Crystal record: W3MoTe8 (Pm)

The starting structure is that of WTe2 (Pmn2_1), with 1/4 of the W replaced by Mo in one ordered arrangement.

PBE+D3(BJ): plane-wave DFT (GPAW), gave the structure
r2SCAN+rVV10: meta-GGA DFT (VASP), at the PBE+D3(BJ) geometry

Computing times, on virtual CPUs of a shared server
Method | k-points | One run
PBE+D3(BJ) (GPAW) | 5×9×2 | 1.9 min on 8 CPUs
r2SCAN+rVV10 (VASP) | 5×9×2 | not given
One run is the wall time to compute the 12-atom cell from scratch, at fixed geometry with those k-points, plus any analysis of its bands, orbitals and charges, which differs between methods.

The density of states is a broadened average over interpolated bands, and can be 20% or more from the value at the Fermi level itself.

The crystal is monoclinic (Pm). Its primitive cell in POSCAR format:
W3MoTe8
1.0
6.2749 0 -0.0149
0 3.4801 0
-0.0364 0 13.4035
Mo Te W
1 8 3
Direct
0.3969 0.5 0.9996
0.7885 0.5 0.9007
0.2086 0 0.401
0.7015 0.5 0.3522
0.2951 0 0.8529
0.8603 0 0.6636
0.1428 0.5 0.1619
0.6462 0 0.1136
0.3568 0.5 0.6145
0.9608 0.5 0.5159
0.0381 0 0.0148
0.6045 0 0.4999

Formation energy (eV/atom): PBE+D3(BJ) gives −0.136
Density of states within 0.4 eV of E_F (states/eV per atom): PBE+D3(BJ) gives 0.32, r2SCAN+rVV10 gives 0.27